Sr3Cr2Ge4O14 (P1)

The starting structure is that of Pb3Ga2Ge4O14 (P321), with Ga replaced by Cr, and Pb replaced by Sr.

VASP relaxed the atoms and the lattice in PBE+U, with PBE PAW potentials (O, Cr_pv, Ge_d, Sr_sv), a 520 eV cutoff, Gaussian smearing of 0.05 eV, U = 3.7 eV on Cr d and 3×3×5 k-points along the computed cell's own vectors. r2SCAN was run once at that geometry, with no U, from the same starting spins. Its potential for Cr has the 3p shell in the core. The spins are collinear and spin–orbit coupling is left out, so no moment has an orbital part. An atom's moment is the part within a sphere round it, so the atoms' moments needn't add up to the cell's. In a test, such moments on V to Ni lay typically 0.2 to 0.4 μB from measured ordered moments. In a test, a search of spin orders like the one below ended with antiparallel spins for three in four known antiferromagnets, and with parallel ones for seven in eight ferromagnets.

Computing times, on virtual CPUs of a shared server
Method | k-points | Work | Runs | Total CPU time
PBE+U (VASP) | 3×3×5 | 1 cell of 23 atoms, relaxed | 27 | 21 h
r2SCAN (VASP) | 3×3×5 | 1 cell of 23 atoms, fixed geometry | 1 | 90 min
A total includes any relaxation, mostly from another method's geometry, and further runs for band edges, spin states, other properties or references, whose cells and meshes can differ.

The PBE+U formation energy is against the pure elements, each relaxed by the same method but with no U on Cr. It includes the fitted corrections of Wang et al. (2021) that the Materials Project uses: −0.687 eV for each O and −1.999 eV for each Cr. In a test on known compounds, such values lay typically 0.05 eV per atom from measured enthalpies, and over 0.18 in one case of ten. It doesn't show whether the crystal is stable against other compounds.

Property | Method and value
Net spin moment of the 23-atom cell | PBE+U gives 6.00 μB, r2SCAN gives 6.00 μB
Formation energy | PBE+U gives −2.444 eV/atom
Volume | PBE+U gives 13.77 Å³ per atom

In PBE+U the state given has parallel spins, and a gap at the computed k-points. Its spins started with sizes of 4 μB on Cr. The crystal was first relaxed from a start with parallel spins, and one other pattern of signs was then tried at that geometry. The first state was taken further. The other had antiparallel spins that cancel, and lay 25 meV per atom of Cr above it. An order that wasn't tried may lie lower. While the symmetry was kept, the lowest of these states had partly filled d levels and no gap. So it was relaxed again with no symmetry, which lets the d orbitals fill otherwise. That lowered it by 45 meV per atom, and gave the structure and values here. The orders weren't compared again. Any distortions of under 0.02 Å were then averaged out. The crystal started in the space group P321 and ended in P1. That change may belong to this one state at 0 K, and need not be seen in a sample.

The crystal is triclinic (P1). Its 23-atom cell in POSCAR format:
Sr3Cr2Ge4O14
1.0
8.6983 0.0559 0.0158
-4.3007 7.3689 0.0582
0.009 0.0434 4.9219
O Cr Ge Sr
14 2 4 3
Direct
0.6743 0.359 0.8442
0.5613 0.7138 0.6734
0.3014 0.8514 0.681
0.804 0.9135 0.2349
0.1207 0.2175 0.2251
0.804 0.2392 0.2935
0.8855 0.0893 0.7639
0.4448 0.1517 0.3125
0.7181 0.5571 0.3453
0.0961 0.8845 0.2354
0.9232 0.7979 0.772
0.0881 0.4609 0.6066
0.3481 0.6557 0.1671
0.2168 0.1294 0.7629
0.6649 0.3232 0.4881
0.3272 0.659 0.5312
0.2483 0.0022 0.5016
0.0096 0.0064 0.9986
0.9798 0.2366 0.4745
0.764 0.7594 0.5125
0.5791 0.9831 0.0064
0.9898 0.5725 0.0184
0.4411 0.4217 0.0237

Spin moments in μB, in the same order of atoms:
PBE+U: −0.03 0.00 0.00 0.00 0.00 0.01 0.00 0.01 −0.01 0.00 0.00 0.01 −0.03 0.00 2.85 2.86 0.01 0.00 0.01 0.02 0.00 0.00 0.00
r2SCAN: 0.00 0.02 0.01 0.00 0.00 0.03 0.00 0.03 0.01 0.00 0.01 0.02 0.01 0.00 2.74 2.75 0.01 0.00 0.01 0.03 0.00 0.00 0.01